Monoclinic LiCa2La3Co3Cu3 from first principles

LiCa2La3Co3Cu3 was modelled from CaLaIrCu (Amm2) by replacing Ir by Co, then replacing 33.3% of the Ca by Li in an ordered pattern.

Structure relaxed by r2SCAN in our DFT code. Relaxed separately: the hybrid HSE06 (our DFT code) and PBEsol (our DFT code).

Computing times, on virtual CPUs of a shared AMD EPYC server
Method | k-points | One run
r2SCAN (our DFT code) | 6×5×5 | 3.5 min on 1 CPU
PBEsol (our DFT code) | 6×5×5 | 2 min on 1 CPU
r2SCAN+rVV10 (our DFT code) | 6×5×5 | 2.5 min on 4 CPUs
HSE06 (our DFT code) | 6×5×5 | 2.4 min on 8 CPUs
One run is the wall time to compute the 12-atom cell from scratch, at fixed geometry with those k-points, plus any analysis of its bands, orbitals and charges, which differs between methods.

The properties listed below are for a state with no moment on Co. HSE06 tends to make a metal's bands too wide and its moments too large, so a GGA is often nearer to measurement. The density of states is a broadened average over interpolated bands, and can be 20% or more from the value at the Fermi level itself. A review of the runs doubts the formation energy and density of states from HSE06 (our DFT code), as this method may have relaxed the cell to another structure than the given one.

The crystal is monoclinic (C2). Its primitive cell in extended XYZ format, in Å:
12
Lattice="-3.861 -3.9756 0 3.8403 -1.9671 5.6794 -3.8403 1.9671 5.6794" pbc="T T T"
Li 0 0 11.093
Ca 0.007 -1.974 5.712
Ca -3.868 -2.002 5.712
Cu -1.822 -4.014 4.836
Cu -2.039 0.038 4.836
Cu -1.93 -1.988 10.4
La -1.88 -4.032 8.186
La -1.981 0.056 8.186
La -1.93 -1.988 2.47
Co 0 0 3.587
Co 0 -2.039 8.921
Co -3.861 -1.936 8.921

At 0 K, r2SCAN finds no imaginary vibration at the zone centre. In r2SCAN it is unstable against its elements.

Property | r2SCAN | HSE06 | PBEsol
Formation energy (eV/atom) | 0.104 | 0.214 | 0.029
Volume per atom (Å³) | 21.64 | 22.07 | 20.64
Bulk modulus (GPa) | n/a | n/a | 48
Density of states within 0.4 eV of E_F (states/eV per atom) | 0.67 | 0.46 | 0.69
Shear modulus (GPa) | n/a | n/a | 20
Debye temperature from elasticity (K) | n/a | n/a | 225

It has no band gap in r2SCAN. It has none in HSE06 either. PBEsol in the program GPAW has no result, as it didn't converge within the allowed steps.